Relaxed structures: NbReSi

One point defect at a time was put into NbReSi: Si vacancy (6-fold site); Re vacancy. The perfect cell has 27 atoms. Its lattice was held, and the atoms relaxed.

NbReSi (P31m), relaxed in PBEsol (Quantum ESPRESSO):
{"group": "P31m", "cell": {"a": 6.821, "c": 3.27}, "sites": [["Nb", "3c", 0, 0.4014, 0.5004], ["Re", "3c", 0, 0.7408, 0.9996], ["Si", "1a", 0, 0, 0.4995], ["Si", "2b", "1/3", "2/3", 0.0002]]}

A neutral Si vacancy (6-fold site) in NbReSi (P31m), 27-atom cell, relaxed in PBEsol (Quantum ESPRESSO):
{"group": "R3m", "cell": {"a": 11.814, "c": 9.809}, "sites": [["Nb", "9b", 0.0634, 0.5317, 0.501], ["Nb", "9b", 0.064, 0.532, 0.1674], ["Nb", "9b", 0.0757, 0.5378, 0.8329], ["Re", "9b", 0.1667, 0.0833, 0.0076], ["Re", "9b", 0.1679, 0.0839, 0.3258], ["Re", "9b", 0.1696, 0.0848, 0.6654], ["Si", "3a", 0, 0, 0.4945], ["Si", "3a", 0, 0, 0.8362], ["Si", "18c", 0.0008, 0.3337, 0.0004]]}

A neutral Re vacancy in NbReSi (P31m), 27-atom cell, relaxed in PBEsol (Quantum ESPRESSO):
26
Lattice="6.8206 0 3.2696 -3.4103 5.9068 3.2696 -3.4103 -5.9068 3.2696" pbc="T T T"
Si 0.291 0 1.41
Re -0.858 -1.462 3.137
Re -0.858 1.462 3.137
Si 3.363 -1.985 3.312
Re 1.72 0 3.324
Si 3.363 1.985 3.312
Nb -2.012 -3.469 4.917
Nb 1.298 -2.363 4.914
Nb -2.816 0 4.895
Si -0.123 0 4.919
Nb 4.121 0 4.887
Nb 1.298 2.363 4.914
Nb -2.012 3.469 4.917
Re 2.474 -4.376 6.536
Si -3.435 -1.953 6.538
Si 3.416 -1.972 6.502
Re 1.718 0 6.498
Si -3.435 1.953 6.538
Si 3.416 1.972 6.502
Re 2.474 4.376 6.536
Re -0.892 -1.489 6.669
Re -0.892 1.489 6.669
Nb 1.414 -2.355 8.164
Nb -2.801 0 8.191
Nb 1.414 2.355 8.164
Si 0.221 0 8.36
